Relaxed structures: Pt2Pd2GeSi3

The amount of Au in Pt2Pd2GeSi3 was varied, by putting it in place of one Pt atom (next to 3 Ge, 4 Pd and 3 Si) in cells of 32 and 16 atoms. In each cell the atoms and the lattice relaxed.

Pt2Pd2GeSi3 (Pm), relaxed in r2SCAN (VASP):
{"group": "Pm", "cell": {"a": 5.65, "b": 3.562, "c": 12.154, "beta": 90.21}, "sites": [["Ge", "1a", 0.1782, 0, 0.2893], ["Ge", "1b", 0.3172, 0.5, 0.0408], ["Pd", "1a", 0.9928, 0, 0.0929], ["Pd", "1a", 0.9981, 0, 0.5994], ["Pd", "1b", 0.5062, 0.5, 0.35], ["Pd", "1b", 0.9963, 0.5, 0.8995], ["Pt", "1a", 0.4979, 0, 0.6504], ["Pt", "1a", 0.5144, 0, 0.1552], ["Pt", "1b", 0.5018, 0.5, 0.8443], ["Pt", "1b", 0.9954, 0.5, 0.4097], ["Si", "1a", 0.1854, 0, 0.7885], ["Si", "1a", 0.6763, 0, 0.9579], ["Si", "1a", 0.6872, 0, 0.4622], ["Si", "1b", 0.3233, 0.5, 0.5388], ["Si", "1b", 0.8133, 0.5, 0.2102], ["Si", "1b", 0.8161, 0.5, 0.7107]]}

Pt2Pd2GeSi3 (Pm), relaxed in PBEsol (Quantum ESPRESSO):
{"group": "Pm", "cell": {"a": 5.616, "b": 3.546, "c": 12.068, "beta": 90.18}, "sites": [["Ge", "1a", 0.1778, 0, 0.2898], ["Ge", "1b", 0.3177, 0.5, 0.0411], ["Pd", "1a", 0.002, 0, 0.5983], ["Pd", "1a", 0.9956, 0, 0.0922], ["Pd", "1b", 0.5032, 0.5, 0.3491], ["Pd", "1b", 0.9927, 0.5, 0.9006], ["Pt", "1a", 0.5011, 0, 0.6516], ["Pt", "1a", 0.5166, 0, 0.1561], ["Pt", "1b", 0.499, 0.5, 0.8433], ["Pt", "1b", 0.9924, 0.5, 0.4103], ["Si", "1a", 0.1839, 0, 0.7894], ["Si", "1a", 0.6769, 0, 0.9573], ["Si", "1a", 0.6857, 0, 0.4617], ["Si", "1b", 0.323, 0.5, 0.5396], ["Si", "1b", 0.8149, 0.5, 0.2098], ["Si", "1b", 0.8174, 0.5, 0.7097]]}

Au substituting for Pt (next to 3 Ge, 4 Pd and 3 Si) in Pt2Pd2GeSi3 (Pm), 12.5% Au, relaxed in r2SCAN (VASP):
32
Lattice="-5.6608 3.5803 -0.0099 5.6608 3.5803 0.0099 -0.0209 -3.5803 -12.1651" pbc="T T T"
Si -1.845 0 -11.649
Si 3.841 0 -11.569
Pd -0.047 -1.786 -10.931
Pd -0.047 1.786 -10.931
Pt -2.841 1.781 -10.264
Pt 2.819 1.799 -10.254
Si 1.033 0 -9.586
Si 1.03 3.58 -9.59
Si -1.063 -1.788 -8.637
Si -1.063 1.788 -8.637
Pt -2.868 0 -7.906
Pt 2.8 0 -7.911
Pd -0.025 0 -7.297
Pd -0.031 3.58 -7.298
Si -3.841 1.795 -6.566
Si 1.82 1.786 -6.556
Si -1.788 0 -5.631
Si -1.782 3.58 -5.633
Pt -0.043 1.774 -5.002
Pt -0.043 5.387 -5.002
Pd -2.798 1.794 -4.267
Pd 2.863 1.787 -4.257
Ge 0.968 3.58 -3.575
Ge 1.005 0 -3.512
Si -1.002 1.849 -2.59
Si -1.002 5.312 -2.59
Pt -2.735 3.58 -1.893
Au 2.901 3.58 -1.903
Pd -0.085 0 -1.142
Pd -0.018 3.58 -1.123
Ge 1.777 1.747 -0.47
Ge 1.777 5.414 -0.47

Au substituting for Pt (next to 3 Ge, 4 Pd and 3 Si) in Pt2Pd2GeSi3 (Pm), 12.5% Au, relaxed in PBEsol (Quantum ESPRESSO):
32
Lattice="-5.6289 3.5652 -0.0083 5.6289 3.5652 0.0083 -0.0174 -3.5652 -12.0699" pbc="T T T"
Si -1.827 0 -11.55
Si 3.82 0 -11.472
Pd -0.064 -1.777 -10.86
Pd -0.064 1.777 -10.86
Pt -2.84 1.773 -10.17
Pt 2.789 1.792 -10.162
Si 1.021 0 -9.523
Si 1.015 3.565 -9.527
Si -1.047 -1.781 -8.557
Si -1.047 1.781 -8.557
Pt -2.832 0 -7.859
Pt 2.805 0 -7.865
Pd -0.001 0 -7.228
Pd -0.007 3.565 -7.226
Si -3.82 1.787 -6.524
Si 1.809 1.778 -6.515
Si -1.787 0 -5.58
Si -1.779 3.565 -5.58
Pt -0.058 1.765 -4.97
Pt -0.058 5.366 -4.97
Pd -2.798 1.786 -4.219
Pd 2.831 1.779 -4.211
Ge 0.967 3.565 -3.558
Ge 1 0 -3.492
Si -0.988 1.838 -2.562
Si -0.988 5.292 -2.562
Pt -2.705 3.565 -1.888
Au 2.9 3.565 -1.9
Pd -0.069 0 -1.123
Pd 0.002 3.565 -1.106
Ge 1.772 1.741 -0.472
Ge 1.772 5.389 -0.472

Au substituting for Pt (next to 3 Ge, 4 Pd and 3 Si) in Pt2Pd2GeSi3 (Pm), 25% Au, relaxed in r2SCAN (VASP):
16
Lattice="0 -3.5897 0 -5.6839 0 -0.0065 -0.0137 0 -12.1945" pbc="T T T"
Si -1.816 0 -11.6
Pd -0.046 -1.795 -10.941
Pt -2.845 -1.795 -10.275
Si -4.645 0 -9.608
Si -1.069 -1.795 -8.645
Pt -2.879 0 -7.926
Pd -0.033 0 -7.323
Si -3.854 -1.795 -6.583
Si -1.793 0 -5.655
Pt -0.041 -1.795 -5.033
Pd -2.795 -1.795 -4.286
Ge -4.703 0 -3.582
Si -0.944 -1.795 -2.634
Au -2.757 0 -1.911
Pd -0.073 0 -1.141
Ge -3.92 -1.795 -0.45

Au substituting for Pt (next to 3 Ge, 4 Pd and 3 Si) in Pt2Pd2GeSi3 (Pm), 25% Au, relaxed in PBEsol (Quantum ESPRESSO):
16
Lattice="0 -3.5787 0 -5.6469 0 -0.0055 -0.0116 0 -12.0856" pbc="T T T"
Si -1.805 0 -11.488
Pd -0.064 -1.789 -10.86
Pt -2.843 -1.789 -10.17
Si -4.622 0 -9.537
Si -1.053 -1.789 -8.554
Pt -2.839 0 -7.87
Pd -0.007 0 -7.244
Si -3.83 -1.789 -6.535
Si -1.789 0 -5.594
Pt -0.058 -1.789 -4.996
Pd -2.797 -1.789 -4.231
Ge -4.67 0 -3.559
Si -0.933 -1.789 -2.599
Au -2.722 0 -1.905
Pd -0.054 0 -1.119
Ge -3.889 -1.789 -0.457
